Relaxed structures: CaMoO4

In CaMoO4, one O atom in 16 was replaced by P, S or Se. All runs used one cell of 24 atoms, in which the atoms and the lattice relaxed.

P substituting for O in CaMoO4 (I41/a), 1 in 16, spin-polarized, relaxed in HSE06 (our DFT code):
24
Lattice="-2.6464 -2.5101 -5.8583 2.5953 2.7815 -5.9607 5.437 -5.4847 0.1467" pbc="T T T"
Mo 2.658 -2.483 -11.707
O 1.231 -0.459 -9.929
O 4.029 -4.501 -9.646
Mo 2.766 -5.248 -8.664
O 1.829 1.674 -8.041
P 3.277 -1.206 -7.75
O 3.492 -6.559 -7.737
O 2.007 -4.014 -7.679
O 0.632 -1.13 -6.973
O 4.643 -4.077 -6.707
Ca 7.992 -2.722 -5.865
Mo -0.03 0.115 -5.945
Ca 2.778 -2.851 -5.539
O 1.304 0.847 -5.048
O 4.17 -6.166 -4.787
O 1.416 -4.589 -4.834
O 4.136 -0.707 -4.741
O 1.348 -1.742 -3.969
O 4.134 -3.5 -3.778
Mo -0.087 -2.373 -3.123
Ca 2.652 0.101 -3.028
Ca 2.869 -5.464 -2.901
O 3.416 -4.054 -0.859
O 1.971 -1.449 -0.819

P substituting for O in CaMoO4 (I41/a), 1 in 16, spin-polarized, relaxed in PBEsol (our DFT code):
24
Lattice="-2.5737 -2.5236 -5.774 2.5724 2.7665 -5.8843 5.2971 -5.4431 0.1102" pbc="T T T"
O 1.168 -0.501 -9.812
O 3.954 -4.491 -9.566
Ca 0.079 -2.464 -8.714
Mo 2.723 -5.258 -8.547
O 1.789 1.685 -7.931
O 3.518 -6.543 -7.592
O 1.923 -3.998 -7.592
P 3.208 -1.14 -7.578
O 0.854 -1.173 -6.875
O 4.539 -4.072 -6.698
Mo 0.026 0.073 -5.89
Ca 7.815 -2.68 -5.832
Mo 5.158 0.059 -5.828
Ca 2.695 -2.869 -5.51
O 1.298 0.848 -4.944
O 4.097 -6.185 -4.753
O 1.387 -4.604 -4.759
O 4.031 -0.713 -4.688
O 1.364 -1.757 -3.947
O 4.043 -3.532 -3.764
Mo -0.109 -2.358 -3.109
Ca 2.744 -5.433 -2.895
O 3.334 -3.999 -0.947
O 1.912 -1.3 -0.807

P substituting for O in CaMoO4 (I41/a), 1 in 16, spin-polarized, relaxed in r2SCAN (our DFT code):
24
Lattice="-2.6193 -2.5349 -5.8207 2.6063 2.7552 -5.9164 5.3771 -5.4409 0.1057" pbc="T T T"
O 1.212 -0.521 -9.863
O 4.006 -4.496 -9.633
Ca 0.051 -2.472 -8.783
Mo 2.749 -5.257 -8.635
O 1.822 1.645 -7.969
O 3.508 -6.561 -7.693
O 1.956 -4.008 -7.661
P 3.3 -1.199 -7.702
O 0.735 -1.187 -6.897
O 4.598 -4.082 -6.731
Ca 7.934 -2.696 -5.865
Mo 0.005 0.078 -5.901
Mo 5.273 0.033 -5.838
Ca 2.732 -2.837 -5.545
O 1.313 0.849 -4.987
O 4.14 -6.177 -4.78
O 1.409 -4.585 -4.813
O 4.111 -0.725 -4.721
O 1.352 -1.732 -3.971
O 4.099 -3.513 -3.796
Mo -0.104 -2.366 -3.131
Ca 2.818 -5.447 -2.922
O 3.406 -4.019 -0.907
O 1.943 -1.373 -0.834

S substituting for O in CaMoO4 (I41/a), 1 in 16, relaxed in HSE06 (our DFT code):
24
Lattice="-2.6134 -2.5589 -5.8222 2.6449 2.727 -5.9139 5.4005 -5.4274 0.0627" pbc="T T T"
O 1.308 -0.521 -9.872
O 4.055 -4.518 -9.641
Ca 0.111 -2.511 -8.772
Mo 2.787 -5.291 -8.693
O 1.9 1.502 -7.946
O 3.518 -6.607 -7.778
S 3.417 -1.314 -7.768
O 2.003 -4.072 -7.705
O 0.677 -1.17 -6.857
O 4.652 -4.074 -6.747
Mo 5.335 -0.003 -5.901
Mo 5.407 -5.339 -5.794
Ca 2.707 -2.83 -5.618
O 1.332 0.837 -4.963
O 4.147 -6.125 -4.798
O 1.367 -4.566 -4.84
O 4.127 -0.709 -4.82
O 1.303 -1.774 -3.978
O 4.12 -3.476 -3.856
Mo -0.056 -2.45 -3.075
Ca 2.859 -5.432 -2.936
O 3.507 -4.035 -0.87
O 1.992 -1.388 -0.904
Ca 5.366 -5.401 0.029

S substituting for O in CaMoO4 (I41/a), 1 in 16, relaxed in PBEsol (our DFT code):
24
Lattice="-2.5852 -2.548 -5.7354 2.6537 2.6941 -5.8332 5.3476 -5.35 0.0357" pbc="T T T"
O 1.303 -0.598 -9.746
O 4.054 -4.452 -9.549
Mo 2.78 -5.231 -8.589
Ca 0.128 -2.508 -8.645
O 1.881 1.486 -7.809
O 3.534 -6.543 -7.656
O 1.967 -3.995 -7.608
S 3.453 -1.259 -7.641
O 0.747 -1.195 -6.755
O 4.594 -4.035 -6.698
Mo 5.306 0.003 -5.844
Mo 0.033 0.064 -5.757
Ca 2.668 -2.786 -5.57
O 1.354 0.855 -4.87
O 1.362 -4.51 -4.754
O 4.104 -0.74 -4.756
O 4.133 -6.117 -4.706
O 1.314 -1.719 -3.957
O 4.095 -3.466 -3.848
Mo -0.073 -2.409 -3.067
Ca 2.822 -5.36 -2.911
O 3.508 -3.982 -0.915
O 1.954 -1.316 -0.91
Ca 5.318 -5.33 -0.001

S substituting for O in CaMoO4 (I41/a), 1 in 16, relaxed in r2SCAN (our DFT code):
24
Lattice="-2.6037 -2.5592 -5.784 2.6543 2.708 -5.8753 5.3745 -5.3829 0.0452" pbc="T T T"
O 1.298 -0.576 -9.814
O 4.054 -4.479 -9.609
Mo 2.782 -5.263 -8.652
Ca 0.119 -2.518 -8.712
O 1.885 1.489 -7.876
O 3.534 -6.579 -7.726
O 1.97 -4.036 -7.664
S 3.442 -1.286 -7.718
O 0.723 -1.196 -6.801
O 4.616 -4.057 -6.736
Mo 5.33 0.001 -5.873
Mo 0.023 0.071 -5.808
Ca 2.683 -2.796 -5.604
O 1.347 0.853 -4.918
O 4.141 -6.129 -4.755
O 1.367 -4.533 -4.8
O 4.121 -0.735 -4.789
O 1.307 -1.735 -3.975
O 4.109 -3.478 -3.859
Mo -0.072 -2.428 -3.08
Ca 2.838 -5.395 -2.931
O 3.518 -4.005 -0.898
O 1.967 -1.343 -0.906
Ca 5.347 -5.362 0.008

Se substituting for O in CaMoO4 (I41/a), 1 in 16, relaxed in HSE06 (our DFT code):
24
Lattice="-2.7065 -2.4564 -5.8483 2.493 2.7751 -5.8971 5.6831 -5.7133 0.2438" pbc="T T T"
O 1.116 -0.357 -9.926
O 4.133 -4.631 -9.458
Mo 2.889 -5.457 -8.508
O 1.777 1.577 -7.929
Se 3.195 -1.475 -7.756
O 3.61 -6.826 -7.657
O 2.212 -4.312 -7.409
O 0.417 -0.944 -7.006
O 4.805 -4.127 -6.54
Mo 5.526 -5.465 -5.655
Ca 2.897 -2.981 -5.365
O 1.214 0.901 -4.975
O 1.424 -4.649 -4.762
O 4.264 -6.254 -4.678
O 4.112 -0.773 -4.725
O 1.28 -1.796 -3.979
O 4.257 -3.655 -3.643
Mo -0.074 -2.46 -3.068
Ca 2.603 0.144 -3.071
Ca 3.099 -5.644 -2.694
O 2.208 -1.597 -0.907
O 3.64 -4.272 -0.74
Mo 2.866 -2.887 0.081
Ca 5.569 -5.6 0.239

Se substituting for O in CaMoO4 (I41/a), 1 in 16, relaxed in PBEsol (our DFT code):
24
Lattice="-2.6539 -2.4989 -5.7556 2.5748 2.7247 -5.8224 5.5054 -5.4985 0.1396" pbc="T T T"
O 1.159 -0.511 -9.782
O 4.075 -4.518 -9.443
Ca 0.012 -2.427 -8.702
Mo 2.814 -5.32 -8.483
O 1.807 1.565 -7.828
O 3.57 -6.65 -7.576
Se 3.333 -1.311 -7.617
O 2.042 -4.111 -7.459
O 0.582 -1.058 -6.859
O 4.659 -4.058 -6.575
Mo 5.441 -5.348 -5.641
Ca 2.778 -2.909 -5.415
O 1.296 0.881 -4.89
O 1.409 -4.587 -4.701
O 4.129 -0.76 -4.674
O 4.212 -6.206 -4.628
O 1.282 -1.727 -4.004
O 4.178 -3.573 -3.729
Mo -0.119 -2.381 -3.108
Ca 2.941 -5.486 -2.796
O 2.08 -1.397 -0.877
O 3.58 -4.105 -0.836
Mo 2.762 -2.766 0.04
Ca 5.448 -5.458 0.107

Se substituting for O in CaMoO4 (I41/a), 1 in 16, relaxed in r2SCAN (our DFT code):
24
Lattice="-2.6669 -2.5138 -5.8055 2.5817 2.7393 -5.8695 5.5248 -5.5279 0.1428" pbc="T T T"
O 1.167 -0.49 -9.855
O 4.08 -4.545 -9.514
Ca 0.014 -2.441 -8.769
Mo 2.818 -5.351 -8.558
O 1.816 1.565 -7.899
O 3.57 -6.687 -7.658
Se 3.328 -1.339 -7.699
O 2.045 -4.154 -7.528
O 0.563 -1.067 -6.901
O 4.679 -4.083 -6.622
Mo 5.457 -5.374 -5.688
Ca 2.792 -2.916 -5.459
O 1.296 0.879 -4.94
O 1.414 -4.608 -4.758
O 4.217 -6.217 -4.68
O 4.15 -0.755 -4.715
O 1.281 -1.742 -4.022
O 4.189 -3.582 -3.751
Mo -0.114 -2.4 -3.123
Ca 2.953 -5.516 -2.822
O 2.085 -1.421 -0.875
O 3.586 -4.126 -0.825
Mo 2.779 -2.781 0.047
Ca 5.472 -5.486 0.108

Se substituting for O in CaMoO4 (I41/a), 1 in 16, relaxed in vdW-DF3-opt1 (Quantum ESPRESSO):
24
Lattice="-2.6213 -2.5195 -5.7513 2.6203 2.7135 -5.8387 5.4241 -5.4151 0.0899" pbc="T T T"
O 1.206 -0.551 -9.781
O 4.067 -4.467 -9.506
Ca 0.087 -2.474 -8.671
Mo 2.797 -5.263 -8.546
O 1.839 1.553 -7.834
O 3.557 -6.585 -7.624
Se 3.382 -1.274 -7.641
O 1.98 -4.039 -7.55
O 0.663 -1.127 -6.81
O 4.612 -4.037 -6.645
Mo 5.412 -5.301 -5.683
Ca 2.725 -2.85 -5.483
O 1.339 0.88 -4.898
O 4.18 -6.171 -4.66
O 1.404 -4.55 -4.726
O 4.136 -0.755 -4.706
O 1.305 -1.696 -4.002
O 4.144 -3.531 -3.799
Mo -0.122 -2.355 -3.129
Ca 2.882 -5.417 -2.866
O 3.551 -4.039 -0.875
O 2.016 -1.332 -0.869
Ca 5.389 -5.391 0.046
Mo 2.712 -2.724 0.023
